Crystal record: Li2CdI4 (C2/m)

This crystal was modelled from Li2CaI4 (C2/m) by replacing Ca by Cd.

Method
We optimised the atoms and lattice with plane-wave HSE06 in our DFT code, keeping the symmetry. We then ran G0W0@r2SCAN (VASP) on the result. For comparison we relaxed it with r2SCAN (our DFT code).

Computing times, on virtual CPUs of a shared AMD EPYC server
Method | k-points | One run
HSE06 (our DFT code) | 6×6×3 | 60 s on 4 CPUs
r2SCAN (our DFT code) | 6×6×3 | 78 s on 1 CPU
MS2 (GPAW) | 6×6×3 | not given
LC-ωPBE (our DFT code) | 4×4×2 | 83 s on 1 CPU
G0W0@r2SCAN (VASP) | 4×4×2 | not given
evGW0@r2SCAN (VASP) | 2×2×1 | not given
G0W0+BSE (VASP) | 5×5×3 | not given
One run is the wall time to compute the 7-atom cell from scratch, at fixed geometry with those k-points, plus any analysis of its bands, orbitals and charges, which differs between methods. Semilocal runs correct the energies, forces and stresses of LC-ωPBE (our DFT code) for a coarse k-mesh, and a single run's time leaves them out. The time of a method with +BSE in its name includes its semilocal bands and screening, but not the run whose gap it borrows.

The G0W0@r2SCAN gap is rough, as its basis and k-mesh aren't fully converged. Spin-orbit coupling is left out of the properties listed below, though the crystal holds I. The formation energy's elemental references include the I2 molecule.

Structure
The crystal is monoclinic (C2/m). Its primitive cell in POSCAR format:
Li2CdI4
1.0
7.2821 -2.2089 0.0188
7.2821 2.2089 0.0188
-1.7075 0 7.5653
Li Cd I
2 1 4
Direct
0.3257 0.3257 0.413
0.6743 0.6743 0.587
0 0 0
0.1289 0.1289 0.377
0.8711 0.8711 0.623
0.3828 0.3828 0.0961
0.6172 0.6172 0.9039

Li has 4 I at 2.74 to 2.82 Å; Cd has 6 I at 2.98 to 3.11 Å.

Stability
At 0 K, HSE06 finds no imaginary vibration at the zone centre.

Properties
Band gap (eV): HSE06 gives 3.28, G0W0@r2SCAN gives 4.05, r2SCAN gives 2.75
Formation energy (eV/atom): HSE06 gives −1.123, r2SCAN gives −1.206
Volume per atom (Å³): HSE06 gives 34.79, r2SCAN gives 34.47

In HSE06 the gap is nearly direct. The self-consistent evGW0@r2SCAN in the program VASP gives a band gap of 4.20 eV. LC-ωPBE typically makes a semiconductor's gap 4.5 eV too wide. The hybrid LC-ωPBE in our DFT code disagrees on the band gap, giving 8.10 eV. HLE17 in the program VASP has no result, as it failed a test of convergence. Excitons were added by the Bethe-Salpeter equation (G0W0+BSE, in VASP), on r2SCAN bands moved rigidly to the gap of G0W0@r2SCAN. In tests, such excitons' binding energies lay 10 to 90% above those of published calculations. The ions are held still. In a polar crystal their screening weakens the real binding, at times severalfold if it is well under 1 eV. The equation's k-mesh and limited bands can put its refractive index 5% off, or 10% near the absorption edge. Too narrow a borrowed gap puts the excitons too low by as much, and an index too high. In G0W0+BSE, the lowest direct exciton's binding energy is 0.70 eV and the mean refractive index at 589 nm is 2.13. The binding energy counts from the smallest direct gap, and that exciton is dark or weak.